Relaxed structures: Zr7In

In Zr7In, every Zr atom was replaced by Ti or Ta. Each began in the structure of Zr7In, and the atoms and the lattice relaxed within its symmetry.

Zr7In (Fm-3m), relaxed in MS-B86bl (VASP):
{"group": "Fm-3m", "cell": {"a": 9.017}, "sites": [["In", "4b", 0, 0, 0.5], ["Zr", "4a", 0, 0, 0], ["Zr", "24d", 0, 0.25, 0.25]]}

Ti7In (Fm-3m), relaxed in PBEsol (our DFT code):
{"group": "Fm-3m", "cell": {"a": 8.181}, "sites": [["In", "4b", 0, 0, 0.5], ["Ti", "4a", 0, 0, 0], ["Ti", "24d", 0, 0.25, 0.25]]}

Ti7In (Fm-3m), relaxed in MS-B86bl (VASP):
{"group": "Fm-3m", "cell": {"a": 8.286}, "sites": [["In", "4b", 0, 0, 0.5], ["Ti", "4a", 0, 0, 0], ["Ti", "24d", 0, 0.25, 0.25]]}

Ta7In (Fm-3m), unstable to distortion according to a learned potential, relaxed in PBEsol (our DFT code):
{"group": "Fm-3m", "cell": {"a": 8.349}, "sites": [["In", "4b", 0, 0, 0.5], ["Ta", "4a", 0, 0, 0], ["Ta", "24d", 0, 0.25, 0.25]]}

Ta7In (Fm-3m), unstable to distortion according to a learned potential, relaxed in MS-B86bl (VASP):
{"group": "Fm-3m", "cell": {"a": 8.372}, "sites": [["In", "4b", 0, 0, 0.5], ["Ta", "4a", 0, 0, 0], ["Ta", "24d", 0, 0.25, 0.25]]}

Ta7In (Fm-3m), held on the lattice of Zr7In, relaxed in r2SCAN (our DFT code):
{"group": "Fm-3m", "cell": {"a": 9.027}, "sites": [["In", "4b", 0, 0, 0.5], ["Ta", "4a", 0, 0, 0], ["Ta", "24d", 0, 0.25, 0.25]]}

Ta7In (Fm-3m), held on the lattice of Zr7In, relaxed in PBEsol (our DFT code):
{"group": "Fm-3m", "cell": {"a": 8.902}, "sites": [["In", "4b", 0, 0, 0.5], ["Ta", "4a", 0, 0, 0], ["Ta", "24d", 0, 0.25, 0.25]]}

Ta7In (Fm-3m), held on the lattice of Zr7In, relaxed in MS-B86bl (VASP):
{"group": "Fm-3m", "cell": {"a": 9.017}, "sites": [["In", "4b", 0, 0, 0.5], ["Ta", "4a", 0, 0, 0], ["Ta", "24d", 0, 0.25, 0.25]]}
